Relaxed structures: AlB3N2As2

In AlB3N2As2, every Al atom was replaced by Ga or In. Each began in the structure of AlB3N2As2, and the atoms and the lattice relaxed within its symmetry.

AlB3N2As2 (Pmm2), unstable to distortion according to a learned potential, relaxed in HSE06+D3 (VASP):
{"group": "Pmm2", "cell": {"a": 3.124, "b": 6.854, "c": 5.421}, "sites": [["Al", "1b", 0, 0.5, 0.9988], ["As", "1a", 0, 0, 0.3417], ["As", "1c", 0.5, 0, 0.8406], ["B", "1a", 0, 0, 0.0085], ["B", "1c", 0.5, 0, 0.5075], ["B", "1d", 0.5, 0.5, 0.4747], ["N", "1b", 0, 0.5, 0.6284], ["N", "1d", 0.5, 0.5, 0.1998]]}

AlB3N2As2 (Pmm2), unstable to distortion according to a learned potential, relaxed in rev-vdW-DF2 (Quantum ESPRESSO):
{"group": "Pmm2", "cell": {"a": 3.162, "b": 6.621, "c": 5.483}, "sites": [["Al", "1b", 0, 0.5, 0.9985], ["As", "1a", 0, 0, 0.3425], ["As", "1c", 0.5, 0, 0.8413], ["B", "1a", 0, 0, 0.0094], ["B", "1c", 0.5, 0, 0.5083], ["B", "1d", 0.5, 0.5, 0.4729], ["N", "1b", 0, 0.5, 0.6266], ["N", "1d", 0.5, 0.5, 0.2005]]}

AlB3N2As2 (Pmm2), unstable to distortion according to a learned potential, relaxed in r2SCAN+D3(BJ) (VASP):
{"group": "Pmm2", "cell": {"a": 3.135, "b": 6.706, "c": 5.432}, "sites": [["Al", "1b", 0, 0.5, 0.9999], ["As", "1a", 0, 0, 0.3409], ["As", "1c", 0.5, 0, 0.8398], ["B", "1a", 0, 0, 0.0077], ["B", "1c", 0.5, 0, 0.5067], ["B", "1d", 0.5, 0.5, 0.4745], ["N", "1b", 0, 0.5, 0.6302], ["N", "1d", 0.5, 0.5, 0.2004]]}

AlB3N2As2 (Pmm2), unstable to distortion according to a learned potential, relaxed in LDA (SIESTA) (doubtful: it relaxed to a cell whose proportions differ from the given one's by over 8%):
{"group": "Pmm2", "cell": {"a": 3.129, "b": 6.281, "c": 5.454}, "sites": [["Al", "1b", 0, 0.5, 0.0001], ["As", "1a", 0, 0, 0.3409], ["As", "1c", 0.5, 0, 0.8397], ["B", "1a", 0, 0, 0.0085], ["B", "1c", 0.5, 0, 0.5074], ["B", "1d", 0.5, 0.5, 0.4764], ["N", "1b", 0, 0.5, 0.6261], ["N", "1d", 0.5, 0.5, 0.2009]]}

GaB3N2As2 (Pmm2), unstable to distortion according to a learned potential, relaxed in HSE06+D3 (VASP):
{"group": "Pmm2", "cell": {"a": 3.131, "b": 6.968, "c": 5.447}, "sites": [["As", "1a", 0, 0, 0.341], ["As", "1c", 0.5, 0, 0.8401], ["B", "1a", 0, 0, 0.0082], ["B", "1c", 0.5, 0, 0.5073], ["B", "1d", 0.5, 0.5, 0.4769], ["Ga", "1b", 0, 0.5, 0.9968], ["N", "1b", 0, 0.5, 0.6235], ["N", "1d", 0.5, 0.5, 0.2062]]}

GaB3N2As2 (Pmm2), unstable to distortion according to a learned potential, relaxed in rev-vdW-DF2 (Quantum ESPRESSO):
{"group": "Pmm2", "cell": {"a": 3.167, "b": 6.69, "c": 5.516}, "sites": [["As", "1a", 0, 0, 0.3424], ["As", "1c", 0.5, 0, 0.8414], ["B", "1a", 0, 0, 0.0099], ["B", "1c", 0.5, 0, 0.509], ["B", "1d", 0.5, 0.5, 0.4752], ["Ga", "1b", 0, 0.5, 0.9953], ["N", "1b", 0, 0.5, 0.6196], ["N", "1d", 0.5, 0.5, 0.2071]]}

GaB3N2As2 (Pmm2), unstable to distortion according to a learned potential, relaxed in r2SCAN+D3(BJ) (VASP):
{"group": "Pmm2", "cell": {"a": 3.142, "b": 6.751, "c": 5.464}, "sites": [["As", "1a", 0, 0, 0.3423], ["As", "1c", 0.5, 0, 0.8414], ["B", "1a", 0, 0, 0.0097], ["B", "1c", 0.5, 0, 0.5087], ["B", "1d", 0.5, 0.5, 0.4752], ["Ga", "1b", 0, 0.5, 0.9951], ["N", "1b", 0, 0.5, 0.622], ["N", "1d", 0.5, 0.5, 0.2057]]}

GaB3N2As2 (Pmm2), unstable to distortion according to a learned potential, relaxed in LDA (SIESTA) (doubtful: it relaxed to a cell whose proportions differ from the given one's by over 8%):
{"group": "Pmm2", "cell": {"a": 3.134, "b": 6.397, "c": 5.476}, "sites": [["As", "1a", 0, 0, 0.3419], ["As", "1c", 0.5, 0, 0.8408], ["B", "1a", 0, 0, 0.0098], ["B", "1c", 0.5, 0, 0.5088], ["B", "1d", 0.5, 0.5, 0.4779], ["Ga", "1b", 0, 0.5, 0.996], ["N", "1b", 0, 0.5, 0.6196], ["N", "1d", 0.5, 0.5, 0.2053]]}

InB3N2As2 (Pmm2), unstable to distortion according to a learned potential, relaxed in HSE06+D3 (VASP):
{"group": "Pmm2", "cell": {"a": 3.17, "b": 6.969, "c": 5.628}, "sites": [["As", "1a", 0, 0, 0.3455], ["As", "1c", 0.5, 0, 0.8445], ["B", "1a", 0, 0, 0.0153], ["B", "1c", 0.5, 0, 0.5137], ["B", "1d", 0.5, 0.5, 0.4721], ["In", "1b", 0, 0.5, 0.9832], ["N", "1b", 0, 0.5, 0.6044], ["N", "1d", 0.5, 0.5, 0.2212]]}

InB3N2As2 (Pmm2), unstable to distortion according to a learned potential, relaxed in rev-vdW-DF2 (Quantum ESPRESSO):
{"group": "Pmm2", "cell": {"a": 3.201, "b": 6.689, "c": 5.695}, "sites": [["As", "1a", 0, 0, 0.3463], ["As", "1c", 0.5, 0, 0.845], ["B", "1a", 0, 0, 0.0164], ["B", "1c", 0.5, 0, 0.5147], ["B", "1d", 0.5, 0.5, 0.4714], ["In", "1b", 0, 0.5, 0.9822], ["N", "1b", 0, 0.5, 0.6017], ["N", "1d", 0.5, 0.5, 0.2222]]}

InB3N2As2 (Pmm2), unstable to distortion according to a learned potential, relaxed in r2SCAN+D3(BJ) (VASP):
{"group": "Pmm2", "cell": {"a": 3.178, "b": 6.727, "c": 5.651}, "sites": [["As", "1a", 0, 0, 0.3456], ["As", "1c", 0.5, 0, 0.8446], ["B", "1a", 0, 0, 0.0158], ["B", "1c", 0.5, 0, 0.5141], ["B", "1d", 0.5, 0.5, 0.4716], ["In", "1b", 0, 0.5, 0.9827], ["N", "1b", 0, 0.5, 0.6034], ["N", "1d", 0.5, 0.5, 0.2221]]}

InB3N2As2 (Pmm2), unstable to distortion according to a learned potential, relaxed in LDA (SIESTA) (doubtful: it relaxed to a cell whose proportions differ from the given one's by over 8%):
{"group": "Pmm2", "cell": {"a": 3.172, "b": 6.399, "c": 5.659}, "sites": [["As", "1a", 0, 0, 0.3471], ["As", "1c", 0.5, 0, 0.8458], ["B", "1a", 0, 0, 0.0177], ["B", "1c", 0.5, 0, 0.5159], ["B", "1d", 0.5, 0.5, 0.4727], ["In", "1b", 0, 0.5, 0.9812], ["N", "1b", 0, 0.5, 0.6], ["N", "1d", 0.5, 0.5, 0.2196]]}
